Relaxed structures: SnSi5C6

One point defect at a time was put into SnSi5C6: C vacancy (site 3 of 4); Si vacancy (site 3 of 3). The perfect cell has 24 atoms. Its lattice was held, and the atoms relaxed.

A neutral C vacancy (site 3 of 4) in SnSi5C6 (R3), 24-atom cell, spin-polarized, relaxed in PBE (GPAW):
23
Lattice="4.7666 -2.752 0 -4.7666 -2.752 0 1.5889 -2.752 -10.4264" pbc="T T T"
Si 1.589 -2.752 -10.405
C 3.178 -5.504 -8.524
C 1.589 -2.752 -8.435
C 0 -5.504 -8.318
Si 1.608 -6.391 -7.819
Si -0.036 -3.667 -7.819
Si 3.194 -3.701 -7.819
C 1.614 -6.244 -5.913
C 3.319 -3.78 -5.913
C -0.166 -3.737 -5.913
Si 0 -5.504 -5.292
Si -1.589 -2.752 -5.194
Sn 1.589 -2.752 -5.21
C -1.589 -2.752 -3.226
C 1.589 -2.752 -3.096
Si -3.217 -3.669 -2.586
Si 0.019 -3.704 -2.586
Si 3.198 -3.636 -2.586
C 0.15 -3.777 -0.687
C 3.195 -3.486 -0.687
C 1.421 -0.994 -0.687
Sn -1.589 -2.752 -0.017
Si 1.589 -2.752 -0.044

A neutral Si vacancy (site 3 of 3) in SnSi5C6 (R3), 24-atom cell, spin-polarized, relaxed in PBE (GPAW):
23
Lattice="4.7666 -2.752 0 -4.7666 -2.752 0 1.5889 -2.752 -10.4264" pbc="T T T"
Sn 0 -5.504 -10.412
C 3.178 -5.504 -8.574
C 1.589 -2.752 -8.482
C 0 -5.504 -8.272
Si 1.631 -6.404 -7.842
Si 3.172 -3.714 -7.842
Si -0.036 -3.642 -7.842
C 1.804 -6.341 -5.999
C 3.14 -3.896 -5.999
C -0.177 -3.523 -5.999
Sn 1.589 -2.752 -5.185
Si -1.589 -2.752 -5.123
C -1.589 -2.752 -3.2
C 0 -5.504 -3.08
C 1.589 -2.752 -3.088
Si -3.206 -3.67 -2.588
Si 0.015 -3.693 -2.588
Si 3.191 -3.645 -2.588
C 0.144 -3.763 -0.687
C 3.187 -3.498 -0.687
C 1.436 -0.995 -0.687
Si 1.589 -2.752 -0.054
Si 0 -5.504 -0.01
